Relaxed structures: Li2TaNbO6

Films of Li2TaNbO6 with (010) faces were cut to different thicknesses. Each has the bulk's composition, and bare surfaces. Indices refer to the conventional cell of the ordered crystal (Amm2). The in-plane lattice was held at the bulk's, and all atoms relaxed.

Li2TaNbO6 (Amm2), relaxed in PBEsol (Quantum ESPRESSO):
{"group": "Amm2", "cell": {"a": 5.625, "b": 6.562, "c": 7.526}, "sites": [["Li", "4c", 0.251, 0, 0.4986], ["Nb", "2a", 0, 0, 0.9209], ["O", "2a", 0, 0, 0.685], ["O", "2b", 0.5, 0, 0.3171], ["O", "8f", 0.25, 0.1911, 0.0003], ["Ta", "2b", 0.5, 0, 0.0785]]}

The (010) surface of Li2TaNbO6 (Amm2), 6.6 Å film, relaxed in PBEsol (Quantum ESPRESSO):
20
Lattice="7.5264 0 0 0 5.6252 0 0 0 18.7887" pbc="T T F"
O 3.789 1.42 6.356
O 3.789 4.205 6.356
Nb 4.403 0 7.495
O 6.217 0 7.563
O 1.294 2.813 7.578
Ta 3.128 2.813 7.558
Li 0.004 1.407 8.087
Li 0.004 4.218 8.087
O 3.739 1.4 8.821
O 3.739 4.225 8.821
O 7.502 1.4 9.967
O 7.502 4.225 9.967
Li 3.767 1.407 10.702
Li 3.767 4.218 10.702
O 2.454 0 11.226
O 5.057 2.813 11.211
Ta 6.891 2.813 11.231
Nb 0.639 0 11.294
O 0.026 1.42 12.433
O 0.026 4.205 12.433

The (010) surface of Li2TaNbO6 (Amm2), 9.8 Å film, relaxed in PBEsol (Quantum ESPRESSO):
30
Lattice="7.5264 0 0 0 5.6252 0 0 0 22.0697" pbc="T T F"
O 3.802 1.42 6.464
O 3.802 4.205 6.464
Nb 4.399 0 7.613
O 6.223 0 7.571
O 1.309 2.813 7.573
Ta 3.147 2.813 7.673
Li 0.009 1.411 7.891
Li 0.009 4.214 7.891
O 3.74 1.398 8.937
O 3.74 4.228 8.937
O 7.512 1.408 9.787
O 7.512 4.217 9.787
Nb 0.59 0 11.035
O 2.354 0 11.035
Li 3.759 1.407 11.035
O 5.122 2.813 11.035
Ta 6.91 2.813 11.035
Li 3.759 4.219 11.035
O 7.512 1.408 12.282
O 7.512 4.217 12.282
O 3.74 1.398 13.133
O 3.74 4.228 13.133
Li 0.009 1.411 14.178
Li 0.009 4.214 14.178
Ta 3.147 2.813 14.396
Nb 4.399 0 14.456
O 6.223 0 14.498
O 1.309 2.813 14.496
O 3.802 1.42 15.606
O 3.802 4.205 15.606

The (010) surface of Li2TaNbO6 (Amm2), 13.1 Å film, relaxed in PBEsol (Quantum ESPRESSO):
40
Lattice="7.5264 0 0 0 5.6252 0 0 0 25.3507" pbc="T T F"
O 3.802 1.421 6.408
O 3.802 4.205 6.408
Nb 4.401 0 7.554
O 6.222 0 7.558
O 1.304 2.813 7.553
Ta 3.141 2.813 7.613
Li 0.01 1.41 7.945
Li 0.01 4.215 7.945
O 3.737 1.398 8.877
O 3.737 4.227 8.877
O 7.522 1.407 9.835
O 7.522 4.218 9.835
Li 3.765 1.41 10.863
Li 3.765 4.215 10.863
O 2.366 0 11.036
O 5.13 2.813 11.012
Nb 0.595 0 11.105
Ta 6.924 2.813 11.089
O 7.517 1.408 12.338
O 7.517 4.217 12.338
O 3.754 1.408 13.013
O 3.754 4.217 13.013
Nb 4.358 0 14.246
O 6.129 0 14.315
O 1.367 2.813 14.338
Ta 3.161 2.813 14.261
Li 0.002 1.41 14.488
Li 0.002 4.215 14.488
O 3.759 1.407 15.516
O 3.759 4.218 15.516
O 7.5 1.398 16.473
O 7.5 4.227 16.473
Li 3.774 1.41 17.406
Li 3.774 4.215 17.406
Ta 6.904 2.813 17.737
Nb 0.638 0 17.797
O 2.459 0 17.793
O 5.067 2.813 17.798
O 0.038 1.421 18.943
O 0.038 4.205 18.943
